Crystal record: HfMoSTe3 (P3m1)

This crystal was built from TiMoSTe3 (P3m1; itself made from MoTe2 by substitution) by replacing Ti by Hf.

VASP relaxed the cell in rev-vdW-DF2, with PBE PAW potentials (S, Mo_sv, Te, Hf_pv), a 450 eV cutoff, Gaussian smearing of 0.1 eV. That geometry also served for r2SCAN+rVV10 (VASP).

Computing times, on virtual CPUs of a shared server
Method | k-points | One run
rev-vdW-DF2 (VASP) | 12×12×3 | 3.7 min on 1 CPU
r2SCAN+rVV10 (VASP) | 12×12×3 | 11 min on 1 CPU
One run is the wall time to compute the 6-atom cell from scratch, at fixed geometry with those k-points, plus any analysis of its bands, orbitals and charges, which differs between methods.

The density of states is a broadened average over interpolated bands, and can be 20% or more from the value at the Fermi level itself. The formation energy's elemental references include the S8 molecule.

data_HfMoSTe3
_symmetry_space_group_name_H-M 'P3m1'
_symmetry_Int_Tables_number 156
_cell_length_a 3.606
_cell_length_b 3.606
_cell_length_c 13.604
_cell_angle_alpha 90
_cell_angle_beta 90
_cell_angle_gamma 120
loop_
_atom_site_label
_atom_site_fract_x
_atom_site_fract_y
_atom_site_fract_z
S1 0.6667 0.3333 0.1223
Hf1 0.3333 0.6667 0.2274
Mo1 0.6667 0.3333 0.7581
Te1 0.3333 0.6667 0.6265
Te2 0.6667 0.3333 0.3763
Te3 0.3333 0.6667 0.8895

Property | rev-vdW-DF2 | r2SCAN+rVV10
Formation energy (eV/atom) | −0.671 | n/a
Volume per atom (Å³) | 25.53 | n/a
Density of states at E_F (states/eV per atom) | 0.35 | 0.26

It has no band gap in rev-vdW-DF2, and the states at the Fermi level are mainly Hf d and Te p.